Computed properties of MgHgZnTe3 (Pmm2)

The starting structure is that of ZnTe (F-43m), with 1/3 of the Zn replaced by Mg and 1/3 of the Zn replaced by Hg in one ordered arrangement.

Structure relaxed by r2SCAN in our DFT code. Also run on that structure: the hybrid HSE06 (VASP).

Computing times, on virtual CPUs of a shared AMD EPYC server
Method | k-points | One run
r2SCAN (our DFT code) | 6×6×2 | 1.8 min on 2 CPUs
TM (VASP) | 6×6×2 | not given
M06-SX (VASP) | 3×3×1 | not given
HSE06 (VASP) | 4×4×1 | not given
One run is the wall time to compute the 12-atom cell from scratch, at fixed geometry with those k-points, plus any analysis of its bands, orbitals and charges, which differs between methods. Semilocal runs correct the energies, forces and stresses of HSE06 (VASP) for a coarse k-mesh, and a single run's time leaves them out.

Spin-orbit coupling is left out of the properties listed below, though the crystal holds Hg and Te. For the thermal conductivity, force constants were fitted to randomly displaced supercells, with k-meshes of their own, for the phonons' Boltzmann equation with three-phonon, four-phonon and isotope scattering. The crystal is perfect, ordered and at its 0 K volume, and conduction and scattering by electrons are left out. With r2SCAN or PBEsol, half of about 90 measured crystals came within a fifth and nine in ten within a factor of 2, not counting the softest and most anharmonic, for which no value is given. Heat that tunnels between modes is added, by Wigner's formula. A random alloy can conduct several times less than an ordered one, and tens of times less if its masses differ widely. A learned potential lacks long-range dipole forces, and is typically 10 to 25% from DFT. The HSE06 k-mesh is coarse, which can put its gap about 0.05 eV off.

Method | Band gap (eV) | Formation energy (eV/atom) | Volume per atom (Å³) | Mean lattice thermal conductivity at 300 K (W/(m K))
r2SCAN | 1.03 | −0.593 | 32.50 | 1.64
HSE06 | 1.42 | n/a | n/a | n/a

In r2SCAN the gap is direct; the valence edge is mainly Te p; the conduction edge is mainly Hg s, Te s and Zn s. OptB88-vdW in the program VASP disagrees on the band gap, giving 0.53 eV. Local-orbital LDA in the program CP2K disagrees on the band gap, giving 0.55 eV.

At 0 K, r2SCAN finds no imaginary vibration at the zone centre, though PBEsol in our DFT code finds a vibration that is very soft or unstable.

The crystal is orthorhombic (Pmm2). Its primitive cell in POSCAR format:
MgHgZnTe3
1.0
4.5003 0 0
0 4.5086 0
0 0 19.2203
Mg Zn Te Hg
2 2 6 2
Direct
0 0 0.5016
0.5 0.5 0.673
0 0 0.1634
0 0 0.8349
0.5 0 0.2385
0 0.5 0.417
0.5 0 0.5876
0 0.5 0.759
0.5 0 0.9101
0 0.5 0.0885
0.5 0.5 0.3273
0.5 0.5 0.999